Relaxed structures: KLuS2

One point defect at a time was put into KLuS2: K vacancy; S interstitial. The perfect cell has 28 atoms. Its lattice was held, and the atoms relaxed.

A neutral K vacancy in KLuS2 (R-3m), 28-atom cell, relaxed in PBE (VASP):
{"group": "R-3", "cell": {"a": 10.519, "c": 22.065}, "sites": [["K", "18f", 0.056, 0.2496, 0.6667], ["Lu", "3b", 0, 0, 0.5], ["Lu", "18f", 0.0465, 0.2368, 0.1662], ["S", "6c", 0, 0, 0.2338], ["S", "18f", 0.047, 0.2382, 0.898], ["S", "18f", 0.0484, 0.2377, 0.4336]]}

A neutral S interstitial in KLuS2 (R-3m), 28-atom cell, relaxed in PBE (VASP):
29
Lattice="-3.9758 -4.5909 -7.3551 5.9638 -1.1477 -7.3551 1.9879 -5.7386 7.3551" pbc="T T T"
S 0.587 -5.538 -12.733
S 1.949 -5.723 -9.554
K 2.074 -7.744 -7.497
K 0.035 -4.646 -7.275
K 3.994 -4.568 -7.261
S 1.539 -9.479 -5.363
S 3.964 -6.904 -5.075
S -1.957 -3.511 -5.12
S -0.058 -6.91 -5.021
S 1.971 -3.6 -5.017
S 6.005 -3.6 -5.026
Lu 3.849 -9.298 -3.781
Lu 1.942 -5.86 -3.56
Lu 5.929 -5.894 -3.579
Lu -2.025 -5.755 -3.611
Lu -0.028 -2.406 -3.62
Lu 3.977 -2.618 -3.48
Lu -0.173 -9.165 -3.449
S 2.085 -1.246 -2.253
S 5.906 -8.185 -2.201
S 1.955 -8.139 -2.103
S -2.082 -8.037 -2.079
S -0.025 -4.657 -2.098
S 3.969 -4.799 -2.047
K 0.276 -0.185 -0.234
K 4.018 -7.019 0.123
K 0 -6.924 0.106
K 2.039 -3.588 0.136
S 1.959 -5.831 2.346
